Crystal record: FeCoGa (P63/mmc)

The starting structure is a calculated one from the Alexandria database (agm005645030).

The geometry is from PBEsol (VASP, 450 eV cutoff) under symmetry constraints. Single-point runs followed with the hybrid HSE06 (VASP). Values from the machine-learned potential MACE-MPA-0 follow a separate relaxation.

Computing times, on virtual CPUs of a shared Intel Xeon server
Method | k-points | One run
PBEsol (VASP) | 10×10×7 | not given
r2SCAN (GPAW) | 10×10×7 | 2.6 min on 8 CPUs
HSE06 (VASP) | 8×8×6 | not given
RPA@PBEsol (VASP) | n/a | not given
MACE-MPA-0 | n/a | under 1 s on 1 CPU
PBEsol+DMFT (w2dynamics) | 18×18×14 | not given
One run is the wall time to compute the 6-atom cell from scratch, at fixed geometry with those k-points, plus any analysis of its bands, orbitals and charges, which differs between methods. HSE06 (VASP) takes its exact exchange from every second k-point along each axis. The RPA's time for a cell covers about twenty starts of its program, on the primitive cell and several k-meshes, which count as one run. DMFT's k-points and times are for primitive cells, which can have fewer atoms, and one run covers its bands and all the iterations of its loop.

A machine-learned potential finds that this structure, once disturbed, distorts and gains at least 50 meV per atom. HSE06 tends to make a metal's bands too wide and its moments too large, so a GGA is often nearer to measurement. The density of states is a broadened average over interpolated bands, and can be 20% or more from the value at the Fermi level itself. Bulk FeCoGa was computed with parallel spins. At its relaxed geometry under PBEsol, one antiparallel start ends about 60 meV per magnetic atom higher, and no other order was tried.

data_FeCoGa
_symmetry_space_group_name_H-M 'P63/mmc'
_symmetry_Int_Tables_number 194
_cell_length_a 4.054
_cell_length_b 4.054
_cell_length_c 4.88
_cell_angle_alpha 90
_cell_angle_beta 90
_cell_angle_gamma 120
loop_
_atom_site_label
_atom_site_fract_x
_atom_site_fract_y
_atom_site_fract_z
Fe1 0 0 0
Co1 0.3333 0.6667 0.25
Ga1 0.6667 0.3333 0.25

At 0 K, MACE-MPA-0 finds it unstable, with imaginary vibration at the zone centre (down to 114i cm⁻¹). The RPA's numerical error is about 5 meV per atom in a crystal with a clear gap and 15 in one without (40 in a magnetic metal), or at times three times that, so it doesn't resolve smaller differences. Its formation energies count from magnetic elements whose own energies can be 0.1 to 0.2 eV per atom off. In RPA@PBEsol (VASP), at the PBEsol geometry and so with some strain energy, this crystal's formation energy from the elements is −0.109 eV/atom.

Property | PBEsol | HSE06 | MACE-MPA-0
Formation energy (eV/atom) | −0.161 | n/a | −0.133
Spin moment per atom (μB) | 1.05 | 1.41 | n/a
Volume per atom (Å³) | 11.58 | n/a | 12.25
Bulk modulus (GPa) | n/a | n/a | 172
Density of states at E_F (states/eV per atom) | 0.75 | 0.31 | n/a

It has no band gap in PBEsol, and the states at the Fermi level are mainly Co d and Fe d. It has none in HSE06 either. Dynamical mean-field theory (PBEsol+DMFT in w2dynamics; U = 7.3 eV and J = 0.88 eV on Co d; U = 6.6 eV and J = 0.82 eV on Fe d) describes the paramagnet at 600 K. Such results depend on U and J. The paramagnet is a metal whose carriers scatter strongly off the large moments of Fe, so no mass enhancement is given. It has unscreened d moments of up to 2.1 μB.